Relaxed structures: Zr3HfO8

One point defect at a time was put into Zr3HfO8: O vacancy (site 3 of 6); O vacancy (site 5 of 6); Zr vacancy (site 1 of 2). The perfect cell has 24 atoms. Its lattice was held, and the atoms relaxed.

A neutral O vacancy (site 3 of 6) in Zr3HfO8 (Pmm2), 24-atom cell, relaxed in r2SCAN (VASP):
23
Lattice="-3.5933 0 -5.2125 3.5933 0 -5.2125 0 -7.1838 0" pbc="T T T"
O -0.009 -5.41 -8.852
O -0.009 -1.774 -8.852
Zr 1.797 -5.45 -7.777
Zr 1.797 -1.734 -7.777
O -1.797 -3.592 -6.808
O 1.797 -3.592 -6.802
O -1.797 0 -6.76
O 0.084 -5.436 -6.237
O 0.084 -1.748 -6.237
Zr 0.013 -3.592 -5.23
Zr 3.58 -3.592 -5.23
Hf -3.569 0 -5.183
Hf -0.025 0 -5.183
O -1.797 -3.592 -4.255
O 1.797 0 -4.268
O 1.797 -3.592 -4.174
O -1.797 0 -4.124
O 0.009 -5.41 -3.64
O 0.009 -1.774 -3.64
Zr 1.797 -5.395 -2.636
Zr 1.797 -1.789 -2.636
O -0.084 -5.436 -1.024
O -0.084 -1.748 -1.024

A neutral O vacancy (site 3 of 6) in Zr3HfO8 (Pmm2), 24-atom cell, relaxed in PBEsol (VASP):
23
Lattice="-3.5785 0 -5.1648 3.5785 0 -5.1648 0 -7.1553 0" pbc="T T T"
O -0.009 -5.383 -8.793
O -0.009 -1.772 -8.793
Zr 1.789 -5.422 -7.708
Zr 1.789 -1.734 -7.708
O -1.789 -3.578 -6.722
O 1.789 -3.578 -6.72
O -1.789 0 -6.673
O 0.082 -5.411 -6.202
O 0.082 -1.744 -6.202
Zr 0.012 -3.578 -5.179
Zr 3.566 -3.578 -5.179
Hf -3.553 0 -5.138
Hf -0.025 0 -5.138
O -1.789 -3.578 -4.184
O 1.789 0 -4.203
O 1.789 -3.578 -4.114
O -1.789 0 -4.056
O 0.009 -5.383 -3.628
O 0.009 -1.772 -3.628
Zr 1.789 -5.373 -2.611
Zr 1.789 -1.783 -2.611
O -0.082 -5.411 -1.037
O -0.082 -1.744 -1.037

A neutral O vacancy (site 5 of 6) in Zr3HfO8 (Pmm2), 24-atom cell, relaxed in r2SCAN (VASP):
23
Lattice="-3.5933 0 -5.2125 3.5933 0 -5.2125 0 -7.1838 0" pbc="T T T"
O -0.008 -5.412 -8.852
O -0.008 -1.772 -8.852
Zr 1.797 -5.35 -7.781
Zr 1.797 -1.834 -7.781
O -1.797 -3.592 -6.768
O -1.797 0 -6.802
O 1.797 0 -6.799
O 0.076 -5.375 -6.238
O 0.076 -1.809 -6.238
Zr -3.574 -3.592 -5.197
Zr -0.02 -3.592 -5.197
Hf 0.012 0 -5.218
Hf 3.581 0 -5.218
O -1.797 0 -4.273
O 1.797 -3.592 -4.236
O 1.797 0 -4.202
O -1.797 -3.592 -4.085
O 0.008 -5.412 -3.64
O 0.008 -1.772 -3.64
Zr 1.797 -5.396 -2.634
Zr 1.797 -1.787 -2.634
O -0.076 -5.375 -1.025
O -0.076 -1.809 -1.025

A neutral Zr vacancy (site 1 of 2) in Zr3HfO8 (Pmm2), 24-atom cell, relaxed in r2SCAN (VASP):
23
Lattice="-3.5933 0 -5.2125 3.5933 0 -5.2125 0 -7.1838 0" pbc="T T T"
O -0.11 -5.422 -9.108
O -0.044 -1.772 -8.881
Zr -1.797 -5.375 -7.805
Zr -1.797 -1.799 -7.817
O -1.797 -3.544 -6.695
O -1.797 -0.052 -6.705
O 1.797 -3.477 -6.565
O 1.797 -0.09 -6.556
O -0.142 -5.403 -6.365
O 0.037 -1.781 -6.261
Hf 0.008 -7.109 -5.213
Hf 3.586 -7.109 -5.213
Zr 0.005 -3.674 -5.208
Zr 3.589 -3.674 -5.208
O -1.797 -0.14 -4.19
O -1.797 -3.447 -4.144
O 1.797 -0.004 -4.088
O 1.797 -3.6 -4.044
O 0.11 -5.422 -3.896
O 0.044 -1.772 -3.669
Zr -1.797 -1.779 -2.663
O 0.142 -5.403 -1.152
O -0.037 -1.781 -1.048
